Relaxed structures: Pb5STe4

Hydrostatic pressure was applied to Pb5STe4. The atoms and the lattice relaxed at each pressure.

Pb5STe4 (I4/mmm), unstable to distortion according to a learned potential, relaxed in PBEsol (VASP):
{"group": "I4/mmm", "cell": {"a": 4.495, "c": 31.656}, "sites": [["Pb", "2a", 0, 0, 0], ["Pb", "4e", 0, 0, 0.202], ["Pb", "4e", 0, 0, 0.4074], ["S", "2b", 0, 0, 0.5], ["Te", "4e", 0, 0, 0.0999], ["Te", "4e", 0, 0, 0.3031]]}

Pb5STe4 (I4/mmm), at 1.5 GPa, relaxed in PBEsol (VASP):
{"group": "I4/mmm", "cell": {"a": 4.45, "c": 31.342}, "sites": [["Pb", "2a", 0, 0, 0], ["Pb", "4e", 0, 0, 0.2022], ["Pb", "4e", 0, 0, 0.4074], ["S", "2b", 0, 0, 0.5], ["Te", "4e", 0, 0, 0.1002], ["Te", "4e", 0, 0, 0.3035]]}

Pb5STe4 (I4/mmm), at 3 GPa, relaxed in PBEsol (VASP):
{"group": "I4/mmm", "cell": {"a": 4.41, "c": 31.072}, "sites": [["Pb", "2a", 0, 0, 0], ["Pb", "4e", 0, 0, 0.2024], ["Pb", "4e", 0, 0, 0.4074], ["S", "2b", 0, 0, 0.5], ["Te", "4e", 0, 0, 0.1004], ["Te", "4e", 0, 0, 0.3038]]}

Pb5STe4 (I4/mmm), at 4.5 GPa, relaxed in PBEsol (VASP):
{"group": "I4/mmm", "cell": {"a": 4.374, "c": 30.833}, "sites": [["Pb", "2a", 0, 0, 0], ["Pb", "4e", 0, 0, 0.2027], ["Pb", "4e", 0, 0, 0.4075], ["S", "2b", 0, 0, 0.5], ["Te", "4e", 0, 0, 0.1007], ["Te", "4e", 0, 0, 0.3041]]}
